Relaxed structures: ZnIn2P2Br2

In ZnIn2P2Br2, every Br atom was replaced by Cl or I. Each began in the structure of ZnIn2P2Br2, and the atoms and the lattice relaxed within its symmetry.

ZnIn2P2I2 (R3m), held on the lattice of ZnIn2P2Br2, relaxed in rVV10:
{"group": "R3m", "cell": {"a": 4.101, "c": 82.312}, "sites": [["I", "3a", 0, 0, 0.0908], ["I", "3a", 0, 0, 0.359], ["I", "3a", 0, 0, 0.839], ["I", "3a", 0, 0, 0.9201], ["In", "3a", 0, 0, 0.0505], ["In", "3a", 0, 0, 0.6138], ["In", "3a", 0, 0, 0.7836], ["In", "3a", 0, 0, 0.8843], ["P", "3a", 0, 0, 0.2919], ["P", "3a", 0, 0, 0.4619], ["P", "3a", 0, 0, 0.5406], ["P", "3a", 0, 0, 0.9903], ["Zn", "3a", 0, 0, 0.321], ["Zn", "3a", 0, 0, 0.4894]]}
